Ti2SbAsTe5 (P3m1)

Ti2SbAsTe5 was built from Ge2SbAsTe5 (P3m1; itself made from Ge2As2Te5 by substitution) by replacing Ge by Ti.

How was it computed?
We optimised the atoms and lattice with plane-wave rev-vdW-DF2 in VASP, keeping the symmetry.

Computing times, on virtual CPUs of a shared server
Method | k-points | One run
rev-vdW-DF2 (VASP) | 9×9×2 | 3.3 min on 8 CPUs
LAK (VASP) | 9×9×2 | 7.6 min on 2 CPUs
One run is the wall time to compute the 9-atom cell from scratch, at fixed geometry with those k-points, plus any analysis of its bands, orbitals and charges, which differs between methods.

A machine-learned potential finds that this structure, once disturbed, distorts and gains at least 60 meV per atom. The density of states is a broadened average over interpolated bands, and can be 20% or more from the value at the Fermi level itself.

Where are the atoms?
data_Ti2SbAsTe5
_symmetry_space_group_name_H-M 'P3m1'
_symmetry_Int_Tables_number 156
_cell_length_a 3.872
_cell_length_b 3.872
_cell_length_c 18.463
_cell_angle_alpha 90
_cell_angle_beta 90
_cell_angle_gamma 120
loop_
_atom_site_label
_atom_site_fract_x
_atom_site_fract_y
_atom_site_fract_z
Ti1 0.3333 0.6667 0.4172
Ti2 0.6667 0.3333 0.5976
As1 0 0 0.8218
Sb1 0 0 0.167
Te1 0.6667 0.3333 0.3267
Te2 0.3333 0.6667 0.0596
Te3 0.6667 0.3333 0.9132
Te4 0 0 0.5078
Te5 0.3333 0.6667 0.6892

What does the calculation predict?
Property | rev-vdW-DF2
Formation energy (eV/atom) | −0.234
Volume per atom (Å³) | 26.63
Density of states at E_F (states/eV per atom) | 0.80

It has no band gap in rev-vdW-DF2, and the states at the Fermi level are mainly Ti d. Local-orbital optB88-vdW in the program SIESTA disagrees on the volume per atom, giving 28.53 Å³.